Relaxed structures: KNa2BN2

In KNa2BN2, every K atom was replaced by Rb or Cs. Each began in the structure of KNa2BN2, and the atoms and the lattice relaxed within its symmetry.

KNa2BN2 (I4/mmm), relaxed in HSE06 (VASP):
{"group": "I4/mmm", "cell": {"a": 4.215, "c": 10.333}, "sites": [["B", "2b", 0, 0, 0.5], ["K", "2a", 0, 0, 0], ["N", "4e", 0, 0, 0.3701], ["Na", "4d", 0, 0.5, 0.25]]}

KNa2BN2 (I4/mmm), relaxed in rev-vdW-DF2 (VASP):
{"group": "I4/mmm", "cell": {"a": 4.203, "c": 10.349}, "sites": [["B", "2b", 0, 0, 0.5], ["K", "2a", 0, 0, 0], ["N", "4e", 0, 0, 0.3694], ["Na", "4d", 0, 0.5, 0.25]]}

KNa2BN2 (I4/mmm), relaxed in MS1 (VASP):
{"group": "I4/mmm", "cell": {"a": 4.228, "c": 10.278}, "sites": [["B", "2b", 0, 0, 0.5], ["K", "2a", 0, 0, 0], ["N", "4e", 0, 0, 0.3691], ["Na", "4d", 0, 0.5, 0.25]]}

KNa2BN2 (I4/mmm), relaxed in PBEsol+D3(BJ) (SIESTA):
{"group": "I4/mmm", "cell": {"a": 4.148, "c": 10.147}, "sites": [["B", "2b", 0, 0, 0.5], ["K", "2a", 0, 0, 0], ["N", "4e", 0, 0, 0.3654], ["Na", "4d", 0, 0.5, 0.25]]}

RbNa2BN2 (I4/mmm), relaxed in HSE06 (VASP):
{"group": "I4/mmm", "cell": {"a": 4.341, "c": 10.11}, "sites": [["B", "2b", 0, 0, 0.5], ["N", "4e", 0, 0, 0.3671], ["Na", "4d", 0, 0.5, 0.25], ["Rb", "2a", 0, 0, 0]]}

RbNa2BN2 (I4/mmm), relaxed in rev-vdW-DF2 (VASP):
{"group": "I4/mmm", "cell": {"a": 4.334, "c": 10.088}, "sites": [["B", "2b", 0, 0, 0.5], ["N", "4e", 0, 0, 0.3659], ["Na", "4d", 0, 0.5, 0.25], ["Rb", "2a", 0, 0, 0]]}

RbNa2BN2 (I4/mmm), relaxed in MS1 (VASP):
{"group": "I4/mmm", "cell": {"a": 4.367, "c": 10.045}, "sites": [["B", "2b", 0, 0, 0.5], ["N", "4e", 0, 0, 0.3659], ["Na", "4d", 0, 0.5, 0.25], ["Rb", "2a", 0, 0, 0]]}

RbNa2BN2 (I4/mmm), relaxed in PBEsol+D3(BJ) (SIESTA):
{"group": "I4/mmm", "cell": {"a": 4.27, "c": 9.896}, "sites": [["B", "2b", 0, 0, 0.5], ["N", "4e", 0, 0, 0.3618], ["Na", "4d", 0, 0.5, 0.25], ["Rb", "2a", 0, 0, 0]]}

CsNa2BN2 (I4/mmm), relaxed in HSE06 (VASP):
{"group": "I4/mmm", "cell": {"a": 4.495, "c": 9.944}, "sites": [["B", "2b", 0, 0, 0.5], ["Cs", "2a", 0, 0, 0], ["N", "4e", 0, 0, 0.3647], ["Na", "4d", 0, 0.5, 0.25]]}

CsNa2BN2 (I4/mmm), relaxed in rev-vdW-DF2 (VASP):
{"group": "I4/mmm", "cell": {"a": 4.488, "c": 9.906}, "sites": [["B", "2b", 0, 0, 0.5], ["Cs", "2a", 0, 0, 0], ["N", "4e", 0, 0, 0.3633], ["Na", "4d", 0, 0.5, 0.25]]}

CsNa2BN2 (I4/mmm), relaxed in MS1 (VASP):
{"group": "I4/mmm", "cell": {"a": 4.518, "c": 9.899}, "sites": [["B", "2b", 0, 0, 0.5], ["Cs", "2a", 0, 0, 0], ["N", "4e", 0, 0, 0.3638], ["Na", "4d", 0, 0.5, 0.25]]}

CsNa2BN2 (I4/mmm), relaxed in PBEsol+D3(BJ) (SIESTA):
{"group": "I4/mmm", "cell": {"a": 4.396, "c": 9.757}, "sites": [["B", "2b", 0, 0, 0.5], ["Cs", "2a", 0, 0, 0], ["N", "4e", 0, 0, 0.3597], ["Na", "4d", 0, 0.5, 0.25]]}

RbNa2BN2 (I4/mmm), held on the lattice of KNa2BN2, relaxed in HSE06 (VASP):
{"group": "I4/mmm", "cell": {"a": 4.215, "c": 10.332}, "sites": [["B", "2b", 0, 0, 0.5], ["N", "4e", 0, 0, 0.3702], ["Na", "4d", 0, 0.5, 0.25], ["Rb", "2a", 0, 0, 0]]}

RbNa2BN2 (I4/mmm), held on the lattice of KNa2BN2, relaxed in rev-vdW-DF2 (VASP):
{"group": "I4/mmm", "cell": {"a": 4.204, "c": 10.348}, "sites": [["B", "2b", 0, 0, 0.5], ["N", "4e", 0, 0, 0.3696], ["Na", "4d", 0, 0.5, 0.25], ["Rb", "2a", 0, 0, 0]]}

RbNa2BN2 (I4/mmm), held on the lattice of KNa2BN2, relaxed in MS1 (VASP):
{"group": "I4/mmm", "cell": {"a": 4.228, "c": 10.278}, "sites": [["B", "2b", 0, 0, 0.5], ["N", "4e", 0, 0, 0.3693], ["Na", "4d", 0, 0.5, 0.25], ["Rb", "2a", 0, 0, 0]]}

RbNa2BN2 (I4/mmm), held on the lattice of KNa2BN2, relaxed in PBEsol+D3(BJ) (SIESTA):
{"group": "I4/mmm", "cell": {"a": 4.147, "c": 10.147}, "sites": [["B", "2b", 0, 0, 0.5], ["N", "4e", 0, 0, 0.3656], ["Na", "4d", 0, 0.5, 0.25], ["Rb", "2a", 0, 0, 0]]}
